Relaxed structures: Sn9Ge3Si8

A uniaxial stress strained Sn9Ge3Si8 along [001]. Positive strain is tensile. Indices refer to the conventional cell of the ordered crystal (C2). The atoms and the rest of the lattice relaxed, so that the only stress is the imposed one.

Sn9Ge3Si8 (C2), relaxed in PBEsol (GPAW):
{"group": "C2", "cell": {"a": 5.967, "b": 29.825, "c": 5.967, "beta": 90.27}, "sites": [["Ge", "2a", 0, 0.9973, 0], ["Ge", "4c", 0.2466, 0.348, 0.7458], ["Si", "2a", 0, 0.2034, 0], ["Si", "2a", 0, 0.6031, 0], ["Si", "2b", 0, 0.1027, 0.5], ["Si", "2b", 0, 0.7048, 0.5], ["Si", "4c", 0.2378, 0.9506, 0.7624], ["Si", "4c", 0.2492, 0.7454, 0.7527], ["Sn", "2a", 0, 0.3998, 0], ["Sn", "2a", 0, 0.7968, 0], ["Sn", "2b", 0, 0.2947, 0.5], ["Sn", "2b", 0, 0.4963, 0.5], ["Sn", "2b", 0, 0.9, 0.5], ["Sn", "4c", 0.2416, 0.0531, 0.2411], ["Sn", "4c", 0.248, 0.6535, 0.2534]]}

Sn9Ge3Si8 (C2), relaxed in BEEF-vdW (VASP):
{"group": "C2", "cell": {"a": 6.066, "b": 30.434, "c": 6.066, "beta": 90.35}, "sites": [["Ge", "2b", 0, 0.4971, 0.5], ["Ge", "4c", 0.2467, 0.848, 0.2457], ["Si", "2a", 0, 0.2045, 0], ["Si", "2a", 0, 0.603, 0], ["Si", "2b", 0, 0.1033, 0.5], ["Si", "2b", 0, 0.7034, 0.5], ["Si", "4c", 0.2376, 0.4508, 0.2628], ["Si", "4c", 0.2493, 0.245, 0.2522], ["Sn", "2a", 0, 0.4002, 0], ["Sn", "2a", 0, 0.7944, 0], ["Sn", "2a", 0, 0.9963, 0], ["Sn", "2b", 0, 0.2963, 0.5], ["Sn", "2b", 0, 0.9, 0.5], ["Sn", "4c", 0.2416, 0.5535, 0.7412], ["Sn", "4c", 0.248, 0.1536, 0.753]]}

Sn9Ge3Si8 (C2), -1% uniaxial strain along [001], relaxed in r2SCAN (VASP):
{"group": "C2", "cell": {"a": 5.998, "b": 30.044, "c": 5.921, "beta": 90.22}, "sites": [["Ge", "2a", 0, 0.9972, 0], ["Ge", "4c", 0.2466, 0.3481, 0.7459], ["Si", "2a", 0, 0.2033, 0], ["Si", "2a", 0, 0.6029, 0], ["Si", "2b", 0, 0.1026, 0.5], ["Si", "2b", 0, 0.7046, 0.5], ["Si", "4c", 0.2372, 0.9506, 0.7629], ["Si", "4c", 0.2494, 0.7455, 0.7523], ["Sn", "2a", 0, 0.4, 0], ["Sn", "2a", 0, 0.7971, 0], ["Sn", "2b", 0, 0.2951, 0.5], ["Sn", "2b", 0, 0.4963, 0.5], ["Sn", "2b", 0, 0.9001, 0.5], ["Sn", "4c", 0.2416, 0.0529, 0.2411], ["Sn", "4c", 0.2479, 0.6532, 0.2532]]}

Sn9Ge3Si8 (C2), -1% uniaxial strain along [001], relaxed in PBEsol (GPAW):
{"group": "C2", "cell": {"a": 5.988, "b": 29.912, "c": 5.908, "beta": 90.26}, "sites": [["Ge", "2a", 0, 0.9973, 0], ["Ge", "4c", 0.2464, 0.348, 0.7457], ["Si", "2a", 0, 0.2034, 0], ["Si", "2a", 0, 0.603, 0], ["Si", "2b", 0, 0.1028, 0.5], ["Si", "2b", 0, 0.7048, 0.5], ["Si", "4c", 0.2377, 0.9506, 0.7624], ["Si", "4c", 0.2492, 0.7453, 0.7527], ["Sn", "2a", 0, 0.3998, 0], ["Sn", "2a", 0, 0.7969, 0], ["Sn", "2b", 0, 0.2947, 0.5], ["Sn", "2b", 0, 0.4963, 0.5], ["Sn", "2b", 0, 0.8999, 0.5], ["Sn", "4c", 0.2416, 0.0531, 0.2411], ["Sn", "4c", 0.248, 0.6535, 0.2533]]}

Sn9Ge3Si8 (C2), -1% uniaxial strain along [001], relaxed in BEEF-vdW (VASP):
{"group": "C2", "cell": {"a": 6.086, "b": 30.519, "c": 6.006, "beta": 90.35}, "sites": [["Ge", "2b", 0, 0.4971, 0.5], ["Ge", "4c", 0.2465, 0.848, 0.2458], ["Si", "2a", 0, 0.2045, 0], ["Si", "2a", 0, 0.603, 0], ["Si", "2b", 0, 0.1032, 0.5], ["Si", "2b", 0, 0.7034, 0.5], ["Si", "4c", 0.2374, 0.4508, 0.2628], ["Si", "4c", 0.2493, 0.245, 0.2522], ["Sn", "2a", 0, 0.4002, 0], ["Sn", "2a", 0, 0.7944, 0], ["Sn", "2a", 0, 0.9963, 0], ["Sn", "2b", 0, 0.2963, 0.5], ["Sn", "2b", 0, 0.9001, 0.5], ["Sn", "4c", 0.2416, 0.5534, 0.7413], ["Sn", "4c", 0.248, 0.1536, 0.753]]}

Sn9Ge3Si8 (C2), +1% uniaxial strain along [001], relaxed in r2SCAN (VASP):
{"group": "C2", "cell": {"a": 5.964, "b": 29.873, "c": 6.041, "beta": 90.22}, "sites": [["Ge", "2b", 0, 0.4972, 0.5], ["Ge", "4c", 0.2468, 0.8481, 0.2462], ["Si", "2a", 0, 0.2045, 0], ["Si", "2a", 0, 0.6026, 0], ["Si", "2b", 0, 0.1029, 0.5], ["Si", "2b", 0, 0.7033, 0.5], ["Si", "4c", 0.2374, 0.4506, 0.2627], ["Si", "4c", 0.2495, 0.2456, 0.2521], ["Sn", "2a", 0, 0.4002, 0], ["Sn", "2a", 0, 0.7952, 0], ["Sn", "2a", 0, 0.9963, 0], ["Sn", "2b", 0, 0.297, 0.5], ["Sn", "2b", 0, 0.9, 0.5], ["Sn", "4c", 0.2415, 0.5529, 0.741], ["Sn", "4c", 0.248, 0.1532, 0.7532]]}

Sn9Ge3Si8 (C2), +1% uniaxial strain along [001], relaxed in PBEsol (GPAW):
{"group": "C2", "cell": {"a": 5.947, "b": 29.741, "c": 6.027, "beta": 90.26}, "sites": [["Ge", "2b", 0, 0.4973, 0.5], ["Ge", "4c", 0.2467, 0.848, 0.2458], ["Si", "2a", 0, 0.2048, 0], ["Si", "2a", 0, 0.6027, 0], ["Si", "2b", 0, 0.1031, 0.5], ["Si", "2b", 0, 0.7034, 0.5], ["Si", "4c", 0.2379, 0.4506, 0.2624], ["Si", "4c", 0.2493, 0.2454, 0.2526], ["Sn", "2a", 0, 0.4, 0], ["Sn", "2a", 0, 0.7947, 0], ["Sn", "2a", 0, 0.9963, 0], ["Sn", "2b", 0, 0.2968, 0.5], ["Sn", "2b", 0, 0.8997, 0.5], ["Sn", "4c", 0.2416, 0.5531, 0.741], ["Sn", "4c", 0.248, 0.1535, 0.7534]]}

Sn9Ge3Si8 (C2), +1% uniaxial strain along [001], relaxed in BEEF-vdW (VASP):
{"group": "C2", "cell": {"a": 6.048, "b": 30.354, "c": 6.127, "beta": 90.34}, "sites": [["Ge", "2a", 0, 0.9971, 0], ["Ge", "4c", 0.2468, 0.348, 0.7457], ["Si", "2a", 0, 0.2033, 0], ["Si", "2a", 0, 0.6033, 0], ["Si", "2b", 0, 0.103, 0.5], ["Si", "2b", 0, 0.7045, 0.5], ["Si", "4c", 0.2377, 0.9508, 0.7628], ["Si", "4c", 0.2494, 0.745, 0.7521], ["Sn", "2a", 0, 0.4, 0], ["Sn", "2a", 0, 0.7963, 0], ["Sn", "2b", 0, 0.2944, 0.5], ["Sn", "2b", 0, 0.4963, 0.5], ["Sn", "2b", 0, 0.9003, 0.5], ["Sn", "4c", 0.2416, 0.0535, 0.2412], ["Sn", "4c", 0.2481, 0.6536, 0.2531]]}

Sn9Ge3Si8 (C2), +2% uniaxial strain along [001], relaxed in r2SCAN (VASP):
{"group": "C2", "cell": {"a": 5.947, "b": 29.793, "c": 6.101, "beta": 90.22}, "sites": [["Ge", "2b", 0, 0.4971, 0.5], ["Ge", "4c", 0.2469, 0.8481, 0.2462], ["Si", "2a", 0, 0.2046, 0], ["Si", "2a", 0, 0.6026, 0], ["Si", "2b", 0, 0.103, 0.5], ["Si", "2b", 0, 0.7033, 0.5], ["Si", "4c", 0.2375, 0.4506, 0.2626], ["Si", "4c", 0.2495, 0.2455, 0.252], ["Sn", "2a", 0, 0.4002, 0], ["Sn", "2a", 0, 0.7951, 0], ["Sn", "2a", 0, 0.9964, 0], ["Sn", "2b", 0, 0.2969, 0.5], ["Sn", "2b", 0, 0.8999, 0.5], ["Sn", "4c", 0.2414, 0.5529, 0.7409], ["Sn", "4c", 0.248, 0.1533, 0.7532]]}

Sn9Ge3Si8 (C2), +2% uniaxial strain along [001], relaxed in PBEsol (GPAW):
{"group": "C2", "cell": {"a": 5.929, "b": 29.657, "c": 6.087, "beta": 90.23}, "sites": [["Ge", "2b", 0, 0.4973, 0.5], ["Ge", "4c", 0.2467, 0.848, 0.2458], ["Si", "2a", 0, 0.2048, 0], ["Si", "2a", 0, 0.6027, 0], ["Si", "2b", 0, 0.1032, 0.5], ["Si", "2b", 0, 0.7034, 0.5], ["Si", "4c", 0.238, 0.4506, 0.2623], ["Si", "4c", 0.2493, 0.2453, 0.2525], ["Sn", "2a", 0, 0.4001, 0], ["Sn", "2a", 0, 0.7947, 0], ["Sn", "2a", 0, 0.9964, 0], ["Sn", "2b", 0, 0.2968, 0.5], ["Sn", "2b", 0, 0.8997, 0.5], ["Sn", "4c", 0.2416, 0.5531, 0.741], ["Sn", "4c", 0.2481, 0.1535, 0.7534]]}

Sn9Ge3Si8 (C2), +2% uniaxial strain along [001], relaxed in BEEF-vdW (VASP):
{"group": "C2", "cell": {"a": 6.031, "b": 30.276, "c": 6.188, "beta": 90.32}, "sites": [["Ge", "2a", 0, 0.9972, 0], ["Ge", "4c", 0.2469, 0.3479, 0.7459], ["Si", "2a", 0, 0.2033, 0], ["Si", "2a", 0, 0.6033, 0], ["Si", "2b", 0, 0.103, 0.5], ["Si", "2b", 0, 0.7045, 0.5], ["Si", "4c", 0.2377, 0.9507, 0.7627], ["Si", "4c", 0.2494, 0.745, 0.752], ["Sn", "2a", 0, 0.3999, 0], ["Sn", "2a", 0, 0.7963, 0], ["Sn", "2b", 0, 0.2944, 0.5], ["Sn", "2b", 0, 0.4964, 0.5], ["Sn", "2b", 0, 0.9003, 0.5], ["Sn", "4c", 0.2417, 0.0535, 0.2412], ["Sn", "4c", 0.2481, 0.6536, 0.253]]}

Sn9Ge3Si8 (C2), +2% uniaxial strain along [001], other dimensions held, relaxed in r2SCAN (VASP):
{"group": "C2", "cell": {"a": 5.981, "b": 29.955, "c": 6.101, "beta": 90.22}, "sites": [["Ge", "2a", 0, 0.9971, 0], ["Ge", "4c", 0.2471, 0.3481, 0.7464], ["Si", "2a", 0, 0.2033, 0], ["Si", "2a", 0, 0.603, 0], ["Si", "2b", 0, 0.1027, 0.5], ["Si", "2b", 0, 0.7045, 0.5], ["Si", "4c", 0.2376, 0.9506, 0.7625], ["Si", "4c", 0.2496, 0.7456, 0.7518], ["Sn", "2a", 0, 0.3999, 0], ["Sn", "2a", 0, 0.7969, 0], ["Sn", "2b", 0, 0.2952, 0.5], ["Sn", "2b", 0, 0.4964, 0.5], ["Sn", "2b", 0, 0.9001, 0.5], ["Sn", "4c", 0.2415, 0.0529, 0.241], ["Sn", "4c", 0.248, 0.6533, 0.253]]}

Sn9Ge3Si8 (C2), +2% uniaxial strain along [001], other dimensions held, relaxed in PBEsol (GPAW):
{"group": "C2", "cell": {"a": 5.967, "b": 29.825, "c": 6.087, "beta": 90.28}, "sites": [["Ge", "2a", 0, 0.9973, 0], ["Ge", "4c", 0.2468, 0.348, 0.746], ["Si", "2a", 0, 0.2033, 0], ["Si", "2a", 0, 0.6031, 0], ["Si", "2b", 0, 0.1027, 0.5], ["Si", "2b", 0, 0.7046, 0.5], ["Si", "4c", 0.2381, 0.9506, 0.7622], ["Si", "4c", 0.2494, 0.7454, 0.7523], ["Sn", "2a", 0, 0.3998, 0], ["Sn", "2a", 0, 0.7968, 0], ["Sn", "2b", 0, 0.2949, 0.5], ["Sn", "2b", 0, 0.4964, 0.5], ["Sn", "2b", 0, 0.9001, 0.5], ["Sn", "4c", 0.2416, 0.053, 0.2411], ["Sn", "4c", 0.2481, 0.6535, 0.2532]]}

Sn9Ge3Si8 (C2), +2% uniaxial strain along [001], other dimensions held, relaxed in BEEF-vdW (VASP):
{"group": "C2", "cell": {"a": 6.067, "b": 30.434, "c": 6.188, "beta": 90.36}, "sites": [["Ge", "2a", 0, 0.9971, 0], ["Ge", "4c", 0.2469, 0.348, 0.746], ["Si", "2a", 0, 0.2033, 0], ["Si", "2a", 0, 0.6033, 0], ["Si", "2b", 0, 0.103, 0.5], ["Si", "2b", 0, 0.7044, 0.5], ["Si", "4c", 0.2378, 0.9508, 0.7626], ["Si", "4c", 0.2494, 0.745, 0.7519], ["Sn", "2a", 0, 0.4, 0], ["Sn", "2a", 0, 0.7963, 0], ["Sn", "2b", 0, 0.2945, 0.5], ["Sn", "2b", 0, 0.4964, 0.5], ["Sn", "2b", 0, 0.9003, 0.5], ["Sn", "4c", 0.2417, 0.0534, 0.2413], ["Sn", "4c", 0.2481, 0.6535, 0.2529]]}
